Crystal record: CaPt2Ge2 (I4/mmm)

CaPt2Ge2 was modelled from CaPd2Ge2 (I4/mmm) by replacing Pd by Pt.

We optimised the atoms and lattice with plane-wave r2SCAN in our DFT code, keeping the symmetry. For comparison we relaxed it with the hybrid HSE06 (our DFT code).

Computing times, on virtual CPUs of a shared Intel Xeon server
Method | k-points | One run
r2SCAN (our DFT code) | 9×9×9 | 66 s on 1 CPU
r2SCAN+SOC (our DFT code) | 9×9×9 | 2.2 min on 1 CPU
r2SCAN-L (VASP) | 9×9×9 | not given
HSE06 (our DFT code) | 7×7×7 | 56 s on 4 CPUs
One run is the wall time to compute the 5-atom cell from scratch, at fixed geometry with those k-points, plus any analysis of its bands, orbitals and charges, which differs between methods.

A machine-learned potential finds that this structure, once disturbed, distorts and gains at least 48 meV per atom. The plasma energy is the unscreened one, from the bands' slopes on the Fermi surface, which was sampled on a fine grid of its own, and not on the k-mesh. It is not the plasmon's energy, which is shifted by transitions between bands. Among metals that have been measured, Drude fits to optical data mostly come within 10% of such values for simple and noble metals. They are up to about 40% lower for transition metals and their compounds, and lower still for strongly correlated ones. The mean over directions is a root mean square. Spin-orbit coupling can matter with Pt: in tests on metals with 5d elements, it lowered the plasma energy by 5% typically and 17% at most. The product ρλ of resistivity and mean free path follows from the Fermi surface alone, which was sampled on a fine grid of its own, and not on the k-mesh. It assumes one mean free path λ for all electrons, and gives neither ρ nor λ by itself. The smaller it is, the less resistivity a thin film's or wire's surfaces add. As a guide to real films it is rough: among metals that have been measured, fits to resistivity against thickness match it for some, and are larger for most, at times tenfold. The mean over directions is a harmonic one. Spin-orbit coupling can matter with Pt: in tests on W and Pt, it raised ρλ by 10 to 25%. HSE06 tends to make a metal's bands too wide and its moments too large, so a GGA is often nearer to measurement.

data_CaPt2Ge2
_symmetry_space_group_name_H-M 'I4/mmm'
_symmetry_Int_Tables_number 139
_cell_length_a 4.342
_cell_length_b 4.342
_cell_length_c 10.055
_cell_angle_alpha 90
_cell_angle_beta 90
_cell_angle_gamma 90
loop_
_atom_site_label
_atom_site_fract_x
_atom_site_fract_y
_atom_site_fract_z
Ca1 0 0 0
Ge1 0 0 0.3738
Pt1 0 0.5 0.25

Property | Method and value
Formation energy (eV/atom) | r2SCAN gives −0.779, HSE06 gives −0.814
Volume per atom (Å³) | r2SCAN gives 18.96, HSE06 gives 18.99
Drude plasma energy (mean over directions), in eV | r2SCAN gives 5.59
Resistivity times mean free path, ρλ (mean over directions), in 10⁻¹⁶ Ω m² | r2SCAN gives 11.2

It has no band gap in r2SCAN. It has none in HSE06 either.

At 0 K, HSE06 finds it unstable against strain.